Relaxed structures: SnSiS2Se2

In a sheet of SnSiS2Se2, a fraction x of the Se atoms was replaced by Te. Every composition used one cell of 12 atoms with 4 of these sites, and the atoms and the in-plane lattice relaxed.

A sheet of Sn2Si2S4TeSe3, relaxed in PBE (GPAW):
12
Lattice="3.5485 6.4228 0 -7.097 0 0 0 0 16.0034" pbc="T T F"
S -5.323 2.371 6.48
S -1.774 2.418 6.483
S -3.56 5.182 6.602
S 0.011 5.182 6.602
Sn -3.546 1.109 7.865
Sn -0.002 1.109 7.865
Si 1.774 4.238 7.925
Si -1.774 4.277 7.932
Se -3.552 3.309 9.427
Se 0.004 3.309 9.427
Se -1.774 6.228 9.473
Te 1.774 6.226 9.742

A sheet of SnSiS2TeSe, relaxed in PBE (GPAW):
12
Lattice="3.4812 6.6386 0 -6.9623 0 0 0 0 16.0372" pbc="T T F"
S -5.222 2.538 6.44
S -1.741 2.538 6.44
S -3.481 5.323 6.646
S 0 5.323 6.646
Sn -3.481 1.211 7.798
Sn 0 1.211 7.798
Si -1.741 4.374 7.934
Si 1.741 4.374 7.934
Se -3.481 3.388 9.42
Se 0 3.388 9.42
Te -1.741 6.401 9.773
Te 1.741 6.401 9.773

A sheet of Sn2Si2S4Te3Se, relaxed in PBE (GPAW):
12
Lattice="3.5236 6.6971 0 -7.0471 0 0 0 0 16.071" pbc="T T F"
S -5.269 2.573 6.46
S -1.778 2.573 6.46
S -3.524 5.359 6.608
S 0 5.357 6.675
Sn -3.524 1.233 7.843
Sn 0 1.208 7.752
Si -1.789 4.429 7.92
Si 1.789 4.429 7.92
Se -3.524 3.46 9.411
Te 0 3.374 9.686
Te -1.798 6.442 9.743
Te 1.798 6.442 9.743

A sheet of SnSiS2Te2, relaxed in PBE (GPAW):
12
Lattice="3.5661 6.7721 0 -7.1322 0 0 0 0 16.1048" pbc="T T F"
S -5.349 2.616 6.5
S -1.783 2.616 6.5
S -3.566 5.402 6.616
S 0 5.402 6.616
Sn -3.566 1.236 7.833
Sn 0 1.236 7.833
Si -1.783 4.51 7.872
Si 1.783 4.51 7.872
Te -3.566 3.462 9.695
Te 0 3.462 9.695
Te -1.783 6.475 9.694
Te 1.783 6.475 9.694
